Relaxed structures: MnFePt2

In MnFePt2, every Mn atom was replaced by Cr or Re. Each began in the structure of MnFePt2, and the atoms and the lattice relaxed within its symmetry.

ReFePt2 (Pmmm), held on the lattice of MnFePt2, spin-polarized, relaxed in PBE (Quantum ESPRESSO):
{"group": "Pmmm", "cell": {"a": 2.778, "b": 3.695, "c": 5.548}, "sites": [["Fe", "1c", 0, 0, 0.5], ["Pt", "2t", 0.5, 0.5, 0.2533], ["Re", "1a", 0, 0, 0]]}
